Ba4SiGeO8 (Pm)

Ba4SiGeO8 was derived from Ba2SiO4 (P21/m) by replacing 50% of the Si by Ge in an ordered pattern.

Structure relaxed by HSE06 in the program VASP. Relaxed separately: r2SCAN (VASP) and the machine-learned potential MACE-MPA-0.

Computing times, on virtual CPUs of a shared Intel Xeon server
Method | k-points | One run
HSE06 (VASP) | 3×3×2 | 8.1 min on 16 CPUs
r2SCAN (VASP) | 4×4×3 | 2.8 min on 4 CPUs
LAK (VASP) | 4×4×3 | 5.4 min on 4 CPUs
DD-RSH-CAM (VASP) | 3×2×2 | 3.8 min on 12 CPUs
MACE-MPA-0 | n/a | under 1 s on 1 CPU
One run is the wall time to compute the 14-atom cell from scratch, at fixed geometry with those k-points, plus any analysis of its bands, orbitals and charges, which differs between methods. One run of DD-RSH-CAM (VASP) leaves out the run for its permittivity. Semilocal runs correct the energies, forces and stresses of HSE06 (VASP) for a coarse k-mesh, and a single run's time leaves them out.

The HSE06 k-mesh is coarse, which can put its gap about 0.05 eV off.

The crystal is monoclinic (Pm). Its primitive cell in fractional coordinates:
a, b, c = 5.878, 5.83, 7.744 Å; α, β, γ = 90°, 104.9°, 90°
O 0.5504 0.75 0.3353
O 0.433 0.25 0.6718
O 0.6496 0.75 0.9836
O 0.3455 0.25 0.9988
O 0.0571 0.026 0.7306
O 0.9541 0.9884 0.2728
O 0.9541 0.5116 0.2728
O 0.0571 0.474 0.7306
Ge 0.7677 0.75 0.2164
Si 0.2304 0.25 0.7831
Ba 0.2083 0.75 0.0201
Ba 0.7881 0.25 0.9752
Ba 0.2695 0.75 0.5453
Ba 0.7352 0.25 0.4634

At 0 K, MACE-MPA-0 finds no imaginary vibration in a supercell of 56 atoms. Its HSE06 energy of mixing from Ba2SiO4 and Ba2GeO4 in the P21/m structure is +4 meV/atom.

Band gap (eV): HSE06 gives 5.79, r2SCAN gives 4.87
Formation energy (eV/atom): HSE06 gives −2.810, r2SCAN gives −2.953, MACE-MPA-0 gives −2.804
Volume per atom (Å³): HSE06 gives 18.32, r2SCAN gives 17.67, MACE-MPA-0 gives 19.08
Bulk modulus (GPa): MACE-MPA-0 gives 32

In HSE06 the valence edge is mainly O p; the conduction edge is mainly O s and Ba s. The hybrid DD-RSH-CAM in the program VASP disagrees on the band gap, giving 7.56 eV. TASK in the program GPAW has no result, as it didn't converge within the allowed steps. The force field rigid-ion Morse has no result, as it relaxes the crystal to another structure.